Relaxed structures: La2NiO4

Biaxial strain was applied to La2NiO4 in the (001) plane. Positive strain is tensile. The atoms and the rest of the lattice relaxed, so that the only stress is the imposed one.

La2NiO4 (I4/mmm), -1% biaxial strain in the (001) plane, spin-polarized, relaxed in r2SCAN (VASP):
{"group": "I4/mmm", "cell": {"a": 3.846, "c": 12.587}, "sites": [["La", "4e", 0, 0, 0.3635], ["Ni", "2a", 0, 0, 0], ["O", "4c", 0, 0.5, 0], ["O", "4e", 0, 0, 0.177]]}

La2NiO4 (I4/mmm), -1% biaxial strain in the (001) plane, spin-polarized, relaxed in PBEsol (Quantum ESPRESSO) (doubtful):
{"group": "I4/mmm", "cell": {"a": 3.715, "c": 13.021}, "sites": [["La", "4e", 0, 0, 0.3625], ["Ni", "2a", 0, 0, 0], ["O", "4c", 0, 0.5, 0], ["O", "4e", 0, 0, 0.1818]]}

La2NiO4 (I4/mmm), +1% biaxial strain in the (001) plane, spin-polarized, relaxed in r2SCAN (VASP):
{"group": "I4/mmm", "cell": {"a": 3.923, "c": 12.392}, "sites": [["La", "4e", 0, 0, 0.364], ["Ni", "2a", 0, 0, 0], ["O", "4c", 0, 0.5, 0], ["O", "4e", 0, 0, 0.1776]]}

La2NiO4 (I4/mmm), +1% biaxial strain in the (001) plane, spin-polarized, relaxed in PBEsol (Quantum ESPRESSO) (doubtful):
{"group": "I4/mmm", "cell": {"a": 3.79, "c": 12.71}, "sites": [["La", "4e", 0, 0, 0.3633], ["Ni", "2a", 0, 0, 0], ["O", "4c", 0, 0.5, 0], ["O", "4e", 0, 0, 0.1798]]}

La2NiO4 (I4/mmm), +2% biaxial strain in the (001) plane, spin-polarized, relaxed in r2SCAN (VASP):
{"group": "I4/mmm", "cell": {"a": 3.962, "c": 12.298}, "sites": [["La", "4e", 0, 0, 0.3641], ["Ni", "2a", 0, 0, 0], ["O", "4c", 0, 0.5, 0], ["O", "4e", 0, 0, 0.1778]]}

La2NiO4 (I4/mmm), +2% biaxial strain in the (001) plane, spin-polarized, relaxed in PBEsol (Quantum ESPRESSO) (doubtful):
{"group": "I4/mmm", "cell": {"a": 3.827, "c": 12.57}, "sites": [["La", "4e", 0, 0, 0.3636], ["Ni", "2a", 0, 0, 0], ["O", "4c", 0, 0.5, 0], ["O", "4e", 0, 0, 0.179]]}

La2NiO4 (I4/mmm), +2% biaxial strain in the (001) plane, other dimensions held, spin-polarized, relaxed in r2SCAN (VASP):
{"group": "I4/mmm", "cell": {"a": 3.962, "c": 12.486}, "sites": [["La", "4e", 0, 0, 0.364], ["Ni", "2a", 0, 0, 0], ["O", "4c", 0, 0.5, 0], ["O", "4e", 0, 0, 0.1783]]}

La2NiO4 (I4/mmm), +2% biaxial strain in the (001) plane, other dimensions held, spin-polarized, relaxed in PBEsol (Quantum ESPRESSO) (doubtful):
{"group": "I4/mmm", "cell": {"a": 3.827, "c": 12.852}, "sites": [["La", "4e", 0, 0, 0.3633], ["Ni", "2a", 0, 0, 0], ["O", "4c", 0, 0.5, 0], ["O", "4e", 0, 0, 0.1805]]}
